Relaxed structures: Ga2AlB5N8

The amount of As in Ga2AlB5N8 was varied, by putting it in place of one N atom (site 7 of 8) in cells of 48 and 16 atoms. In each cell the atoms and the lattice relaxed.

Ga2AlB5N8 (R3m), relaxed in PBEsol (our DFT code):
{"group": "R3m", "cell": {"a": 2.785, "c": 55.318}, "sites": [["Al", "3a", 0, 0, 0.7452], ["B", "3a", 0, 0, 0.1201], ["B", "3a", 0, 0, 0.2571], ["B", "3a", 0, 0, 0.3685], ["B", "3a", 0, 0, 0.6276], ["B", "3a", 0, 0, 0.9981], ["Ga", "3a", 0, 0, 0.4977], ["Ga", "3a", 0, 0, 0.8809], ["N", "3a", 0, 0, 0.0926], ["N", "3a", 0, 0, 0.23], ["N", "3a", 0, 0, 0.3409], ["N", "3a", 0, 0, 0.4627], ["N", "3a", 0, 0, 0.6], ["N", "3a", 0, 0, 0.7112], ["N", "3a", 0, 0, 0.8469], ["N", "3a", 0, 0, 0.9704]]}

Ga2AlB5N8 (R3m), relaxed in AM05 (VASP):
{"group": "R3m", "cell": {"a": 2.784, "c": 55.278}, "sites": [["Al", "3a", 0, 0, 0.2547], ["B", "3a", 0, 0, 0.0019], ["B", "3a", 0, 0, 0.3724], ["B", "3a", 0, 0, 0.6314], ["B", "3a", 0, 0, 0.743], ["B", "3a", 0, 0, 0.8798], ["Ga", "3a", 0, 0, 0.1191], ["Ga", "3a", 0, 0, 0.5023], ["N", "3a", 0, 0, 0.0296], ["N", "3a", 0, 0, 0.1531], ["N", "3a", 0, 0, 0.2887], ["N", "3a", 0, 0, 0.4001], ["N", "3a", 0, 0, 0.5372], ["N", "3a", 0, 0, 0.6591], ["N", "3a", 0, 0, 0.7702], ["N", "3a", 0, 0, 0.9073]]}

Ga2AlB5N8 (R3m), relaxed in r2SCAN+D3(BJ) (our DFT code):
{"group": "R3m", "cell": {"a": 2.785, "c": 55.128}, "sites": [["Al", "3a", 0, 0, 0.2546], ["B", "3a", 0, 0, 0.0019], ["B", "3a", 0, 0, 0.3724], ["B", "3a", 0, 0, 0.6313], ["B", "3a", 0, 0, 0.7431], ["B", "3a", 0, 0, 0.88], ["Ga", "3a", 0, 0, 0.1191], ["Ga", "3a", 0, 0, 0.5023], ["N", "3a", 0, 0, 0.0295], ["N", "3a", 0, 0, 0.1532], ["N", "3a", 0, 0, 0.2885], ["N", "3a", 0, 0, 0.4001], ["N", "3a", 0, 0, 0.5372], ["N", "3a", 0, 0, 0.659], ["N", "3a", 0, 0, 0.7702], ["N", "3a", 0, 0, 0.9075]]}

Ga2AlB5N8 (R3m), relaxed in HSE06 (our DFT code):
{"group": "R3m", "cell": {"a": 2.784, "c": 55.146}, "sites": [["Al", "3a", 0, 0, 0.7453], ["B", "3a", 0, 0, 0.1199], ["B", "3a", 0, 0, 0.2571], ["B", "3a", 0, 0, 0.3686], ["B", "3a", 0, 0, 0.6276], ["B", "3a", 0, 0, 0.9981], ["Ga", "3a", 0, 0, 0.4977], ["Ga", "3a", 0, 0, 0.881], ["N", "3a", 0, 0, 0.0925], ["N", "3a", 0, 0, 0.2299], ["N", "3a", 0, 0, 0.3409], ["N", "3a", 0, 0, 0.4627], ["N", "3a", 0, 0, 0.6], ["N", "3a", 0, 0, 0.7114], ["N", "3a", 0, 0, 0.8469], ["N", "3a", 0, 0, 0.9705]]}

Ga2AlB5N8 (R3m), relaxed in LDA (SIESTA):
{"group": "R3m", "cell": {"a": 2.771, "c": 55.045}, "sites": [["Al", "3a", 0, 0, 0.2547], ["B", "3a", 0, 0, 0.0018], ["B", "3a", 0, 0, 0.3723], ["B", "3a", 0, 0, 0.6312], ["B", "3a", 0, 0, 0.7429], ["B", "3a", 0, 0, 0.88], ["Ga", "3a", 0, 0, 0.1192], ["Ga", "3a", 0, 0, 0.5024], ["N", "3a", 0, 0, 0.0296], ["N", "3a", 0, 0, 0.1532], ["N", "3a", 0, 0, 0.2886], ["N", "3a", 0, 0, 0.4001], ["N", "3a", 0, 0, 0.5374], ["N", "3a", 0, 0, 0.659], ["N", "3a", 0, 0, 0.7701], ["N", "3a", 0, 0, 0.9076]]}

As substituting for N (site 7 of 8) in Ga2AlB5N8 (R3m), 12.5% As, relaxed in r2SCAN (our DFT code):
16
Lattice="-2.9083 0 0 1.4541 -2.5187 0 1.4541 0.8396 19.1308" pbc="T T T"
B 0 0 0.181
N -1.454 -0.84 0.691
B -1.454 -0.84 2.22
N 0 -1.679 2.733
Al 0 -1.679 4.611
N 0 0 5.316
B 0 0 6.832
N -1.454 -0.84 7.357
Ga -1.454 -0.84 9.289
N 0 -1.679 10.097
Ga 0 -1.679 11.992
N 0 0 12.791
B 0 0 14.308
As 1.454 -0.84 15.225
B 1.454 -0.84 17.279
N 0 -1.679 17.778

As substituting for N (site 7 of 8) in Ga2AlB5N8 (R3m), 12.5% As, relaxed in PBEsol (our DFT code):
16
Lattice="-2.8942 0 0 1.4471 -2.5065 0 1.4471 0.8355 19.1779" pbc="T T T"
B 0 0 0.19
N -1.447 -0.835 0.689
B -1.447 -0.835 2.224
N 0 -1.671 2.724
Al 0 -1.671 4.611
N 0 0 5.334
B 0 0 6.851
N -1.447 -0.835 7.366
Ga -1.447 -0.835 9.299
N 0 -1.671 10.124
Ga 0 -1.671 12.012
N 0 0 12.831
B 0 0 14.335
As 1.447 -0.835 15.282
B 1.447 -0.835 17.341
N 0 -1.671 17.826

As substituting for N (site 7 of 8) in Ga2AlB5N8 (R3m), 12.5% As, relaxed in AM05 (VASP):
16
Lattice="-2.8934 0 0 1.4467 -2.5058 0 1.4467 0.8353 19.1762" pbc="T T T"
B 0 0 0.193
N -1.447 -0.835 0.691
B -1.447 -0.835 2.229
N 0 -1.671 2.727
Al 0 -1.671 4.614
N 0 0 5.337
B 0 0 6.855
N -1.447 -0.835 7.371
Ga -1.447 -0.835 9.3
N 0 -1.671 10.119
Ga 0 -1.671 12.006
N 0 0 12.818
B 0 0 14.323
As 1.447 -0.835 15.277
B 1.447 -0.835 17.342
N 0 -1.671 17.825

As substituting for N (site 7 of 8) in Ga2AlB5N8 (R3m), 12.5% As, relaxed in r2SCAN+D3(BJ) (our DFT code):
16
Lattice="-2.899 0 0 1.4495 -2.5106 0 1.4495 0.8369 19.0893" pbc="T T T"
B 0 0 0.182
N -1.45 -0.837 0.689
B -1.45 -0.837 2.216
N 0 -1.674 2.727
Al 0 -1.674 4.6
N 0 0 5.304
B 0 0 6.818
N -1.45 -0.837 7.341
Ga -1.45 -0.837 9.267
N 0 -1.674 10.076
Ga 0 -1.674 11.964
N 0 0 12.763
B 0 0 14.276
As 1.45 -0.837 15.194
B 1.45 -0.837 17.242
N 0 -1.674 17.738

As substituting for N (site 7 of 8) in Ga2AlB5N8 (R3m), 12.5% As, relaxed in HSE06 (our DFT code):
16
Lattice="-2.9072 0 0 1.4536 -2.5177 0 1.4536 0.8392 19.0519" pbc="T T T"
B 0 0 0.17
N -1.454 -0.839 0.678
B -1.454 -0.839 2.205
N 0 -1.678 2.712
Al 0 -1.678 4.592
N 0 0 5.291
B 0 0 6.809
N -1.454 -0.839 7.324
Ga -1.454 -0.839 9.261
N 0 -1.678 10.06
Ga 0 -1.678 11.964
N 0 0 12.745
B 0 0 14.274
As 1.454 -0.839 15.152
B 1.454 -0.839 17.192
N 0 -1.678 17.695

As substituting for N (site 7 of 8) in Ga2AlB5N8 (R3m), 12.5% As, relaxed in LDA (SIESTA):
16
Lattice="-2.8784 0 0 1.4392 -2.4928 0 1.4392 0.8309 19.0908" pbc="T T T"
B 0 0 0.198
N -1.439 -0.831 0.69
B -1.439 -0.831 2.227
N 0 -1.662 2.72
Al 0 -1.662 4.593
N 0 0 5.301
B 0 0 6.82
N -1.439 -0.831 7.329
Ga -1.439 -0.831 9.252
N 0 -1.662 10.071
Ga 0 -1.662 11.952
N 0 0 12.765
B 0 0 14.265
As 1.439 -0.831 15.212
B 1.439 -0.831 17.269
N 0 -1.662 17.745
